W3Ta2NbPt6 (C2/m)

This crystal was built from WMoPt2 (Cmmm) by replacing Mo by Nb, then replacing 66.7% of the Nb by Ta in an ordered pattern.

Structure relaxed by r2SCAN in the program VASP. Relaxed separately: the machine-learned potential PET-OMat-S.

Computing times, on virtual CPUs of a shared Intel Xeon server
Method | k-points | One run
r2SCAN (VASP) | 6×6×5 | 2.9 min on 8 CPUs
v2-sregTM (VASP) | 6×6×5 | 3.5 min on 4 CPUs
PET-OMat-S | n/a | under 1 s on 1 CPU
One run is the wall time to compute the 12-atom cell from scratch, at fixed geometry with those k-points, plus any analysis of its bands, orbitals and charges, which differs between methods.

The density of states is a broadened average over interpolated bands, and can be 20% or more from the value at the Fermi level itself. The k-mesh alone can make changes of about 3% in the density of states, so its trend here is hardly resolved.

Formation energy (eV/atom): r2SCAN gives −0.440, PET-OMat-S gives −0.426
Volume per atom (Å³): r2SCAN gives 15.73, PET-OMat-S gives 15.99
Bulk modulus (GPa): PET-OMat-S gives 255
Density of states within 0.4 eV of E_F (states/eV per atom): r2SCAN gives 0.62

It has no band gap in r2SCAN, and the states at the Fermi level are mainly Pt d and W d.

At 0 K, PET-OMat-S finds no imaginary vibration at the zone centre.

The crystal is monoclinic (C2/m). Its primitive cell in POSCAR format:
W3Ta2NbPt6
1.0
-2.7646 -4.1129 -2.7658
-2.7646 4.1129 -2.7658
5.5315 0 -2.768
Ta Nb W Pt
2 1 3 6
Direct
0.8347 0.8347 0.3345
0.4986 0.4986 0.9988
0.1667 0.1667 0.6667
0.0003 0.0003 0.0002
0.333 0.333 0.3332
0.6667 0.6667 0.6667
0.5008 0.9992 0.0002
0.8325 0.3341 0.3331
0.1667 0.6667 0.6667
0.9992 0.5008 0.0002
0.3341 0.8325 0.3331
0.6667 0.1667 0.6667